Relaxed structures: ScHfP2

Films of ScHfP2 with (10-10) faces were cut to different thicknesses. Each has the bulk's composition, and bare surfaces. Indices refer to the conventional cell of the ordered crystal (R-3m). On the cubic axes of the simpler crystal in which Sc and Hf aren't told apart, (10-10) is of the type {211}. The in-plane lattice was held at the bulk's, and all atoms relaxed.

The (10-10) surface of ScHfP2 (R-3m), 4.2 Å film, relaxed in r2SCAN:
16
Lattice="18.3068 0 0 0 3.7148 0 0 0 16.1826" pbc="T T F"
P 16.147 0 6.543
P 7.331 0 6.778
P 2.717 1.857 6.792
Sc 5.507 1.857 6.852
Hf 14.46 1.857 7.026
P 11.838 1.857 7.079
Sc 18.256 1.857 7.346
Hf 9.241 1.857 7.693
Hf 2.963 0 8.49
Sc 12.255 0 8.837
P 0.366 0 9.103
Hf 16.051 0 9.156
Sc 6.697 0 9.331
P 9.487 0 9.391
P 4.873 1.857 9.404
P 14.365 1.857 9.639

The (10-10) surface of ScHfP2 (R-3m), 4.2 Å film, relaxed in PBEsol:
16
Lattice="18.1197 0 0 0 3.6749 0 0 0 16.1826" pbc="T T F"
P 16.022 0 6.571
P 7.265 0 6.792
P 2.691 1.837 6.803
Sc 5.438 1.837 6.859
Hf 14.314 1.837 7.022
P 11.715 1.837 7.069
Sc 18.068 1.837 7.354
Hf 9.145 1.837 7.671
Hf 2.935 0 8.512
Sc 12.132 0 8.829
P 0.365 0 9.114
Hf 15.885 0 9.161
Sc 6.642 0 9.323
P 9.389 0 9.38
P 4.815 1.837 9.391
P 14.177 1.837 9.612

The (10-10) surface of ScHfP2 (R-3m), 5.3 Å film, relaxed in r2SCAN:
20
Lattice="18.3068 0 0 0 3.7148 0 0 0 17.2435" pbc="T T F"
Hf 16.097 1.857 6.057
P 10.186 1.857 6.273
Sc 11.76 0 6.79
P 17.471 0 6.968
P 13.821 1.857 7.031
P 3.096 1.857 7.056
Sc 5.622 1.857 7.766
P 7.361 0 7.864
Hf 15.235 0 8.456
Sc 0 1.857 8.622
Hf 9.153 1.857 8.622
Hf 3.072 0 8.788
P 10.946 0 9.379
Sc 12.684 1.857 9.478
P 4.485 1.857 10.212
P 15.211 1.857 10.188
P 0.835 0 10.275
Sc 6.547 0 10.453
P 8.121 1.857 10.971
Hf 2.21 1.857 11.186

The (10-10) surface of ScHfP2 (R-3m), 5.3 Å film, relaxed in PBEsol:
20
Lattice="18.1197 0 0 0 3.6749 0 0 0 17.2435" pbc="T T F"
Hf 15.947 1.837 6.041
P 10.035 1.837 6.262
Sc 11.653 0 6.818
P 17.343 0 6.948
P 13.652 1.837 7.022
P 2.969 1.837 7.113
Sc 5.52 1.837 7.756
P 7.274 0 7.875
Hf 15.096 0 8.387
Sc 0 1.837 8.622
Hf 9.06 1.837 8.622
Hf 3.024 0 8.856
P 10.846 0 9.368
Sc 12.6 1.837 9.488
P 15.151 1.837 10.13
P 4.468 1.837 10.221
P 0.776 0 10.295
Sc 6.467 0 10.426
P 8.085 1.837 10.981
Hf 2.172 1.837 11.203

The (10-10) surface of ScHfP2 (R-3m), 6.4 Å film, relaxed in r2SCAN:
24
Lattice="18.3068 0 0 0 3.7148 0 0 0 18.3043" pbc="T T F"
P 1.724 1.857 6.409
P 10.727 1.857 6.452
Sc 6.098 1.857 6.796
Hf 15.18 1.857 6.817
Sc 12.149 0 7.44
Hf 2.965 0 7.525
P 7.59 0 7.532
P 16.678 0 7.469
Sc 0.073 1.857 8.437
Hf 9.235 1.857 8.406
P 4.543 1.857 8.699
P 13.678 1.857 8.703
P 1.56 0 9.606
P 10.731 0 9.601
Sc 6.029 0 9.868
Hf 15.174 0 9.898
Hf 3.138 1.857 10.779
P 7.731 1.857 10.835
P 16.819 1.857 10.773
Sc 12.26 1.857 10.865
Sc 0.005 0 11.508
Hf 9.229 0 11.487
P 4.378 0 11.895
P 13.682 0 11.852

The (10-10) surface of ScHfP2 (R-3m), 6.4 Å film, relaxed in PBEsol:
24
Lattice="18.1197 0 0 0 3.6749 0 0 0 18.3043" pbc="T T F"
P 1.633 1.837 6.453
P 10.594 1.837 6.492
Sc 6.049 1.837 6.789
Hf 15.052 1.837 6.852
Hf 2.909 0 7.55
P 7.533 0 7.508
Sc 12.024 0 7.468
P 16.553 0 7.507
Sc 0.056 1.837 8.519
Hf 9.112 1.837 8.466
P 4.489 1.837 8.664
P 13.519 1.837 8.703
P 1.551 0 9.641
P 10.64 0 9.601
Sc 5.984 0 9.786
Hf 15.047 0 9.839
Hf 3.131 1.837 10.755
P 7.607 1.837 10.797
Sc 12.135 1.837 10.836
P 16.627 1.837 10.796
Hf 9.108 0 11.452
Sc 18.111 0 11.515
P 13.565 0 11.812
P 4.407 0 11.852
